Crystal record: La3Ru2Ga3 (C2/m)

This crystal was built from La3Ru2Sn3 (C2/m) by replacing Sn by Ge, then replacing Ge by Ga.

The geometry is from r2SCAN (our DFT code, 500 eV cutoff) under symmetry constraints. Single-point runs followed with the hybrid HSE06 (our DFT code). Values from PBEsol (our DFT code) and the machine-learned potential PET-OMat-S follow a separate relaxation.

Computing times, on virtual CPUs of a shared AMD EPYC server
Method | k-points | One run
r2SCAN (our DFT code) | 9×9×7 | 3.4 min on 1 CPU
r2SCAN (VASP) | 9×9×7 | not given
PBEsol (our DFT code) | 9×9×7 | 2 min on 1 CPU
MS-PBEl (VASP) | 9×9×7 | not given
r2SCAN+D3(BJ) (our DFT code) | 9×9×7 | 1.8 min on 1 CPU
HSE06 (our DFT code) | 7×7×6 | 52 s on 8 CPUs
HSE03 (our DFT code) | 7×7×6 | 52 s on 8 CPUs
PET-OMat-S | n/a | under 1 s on 1 CPU
One run is the wall time to compute the 8-atom cell from scratch, at fixed geometry with those k-points, plus any analysis of its bands, orbitals and charges, which differs between methods.

HSE06 tends to make a metal's bands too wide and its moments too large, so a GGA is often nearer to measurement. The density of states is a broadened average over interpolated bands, and can be 20% or more from the value at the Fermi level itself.

Property | r2SCAN | HSE06 | PBEsol | PET-OMat-S
Formation energy (eV/atom) | −0.568 | n/a | −0.488 | −0.496
Volume per atom (Å³) | 23.47 | n/a | 22.54 | 23.71
Bulk modulus (GPa) | n/a | n/a | 73 | 62
Density of states at E_F (states/eV per atom) | 0.57 | 0.43 | 0.62 | n/a
Shear modulus (GPa) | n/a | n/a | 33 | 28
Debye temperature from elasticity (K) | n/a | n/a | 243 | 226

It has no band gap in r2SCAN. It has none in HSE06 or HSE03 either.

At 0 K, PBEsol finds no imaginary vibration at the zone centre, though PET-OMat-S finds a vibration that is very soft or unstable.

The crystal is monoclinic (C2/m). Its primitive cell in JSON:
{"lattice_angstrom": [[7.7082, 2.4356, -2.2962], [7.7082, 2.4356, 2.2962], [0.8416, -5.0371, 0.0]], "species": ["Ru", "Ru", "Ga", "Ga", "Ga", "La", "La", "La"], "fractional": [[0.2074, 0.2074, 0.0817], [0.7926, 0.7926, 0.9183], [0.5, 0.5, 0.5], [0.3582, 0.3582, 0.9477], [0.6418, 0.6418, 0.0523], [0.0, 0.0, 0.0], [0.162, 0.162, 0.5646], [0.838, 0.838, 0.4354]]}